Relaxed structures: Fe4Ni

In Fe4Ni, every Fe atom was replaced by Mn, Ru or W. Each began in the structure of Fe4Ni, and the atoms and the lattice relaxed within its symmetry.

Fe4Ni (I4/m), spin-polarized, relaxed in PBEsol (VASP):
{"group": "I4/m", "cell": {"a": 6.259, "c": 2.835}, "sites": [["Fe", "8h", 0.102, 0.6977, 0.5], ["Ni", "2a", 0, 0, 0]]}

W4Ni (I4/m), held on the lattice of Fe4Ni, relaxed in PBEsol (VASP):
{"group": "I4/m", "cell": {"a": 6.26, "c": 2.834}, "sites": [["Ni", "2a", 0, 0, 0], ["W", "8h", 0.0984, 0.7069, 0.5]]}
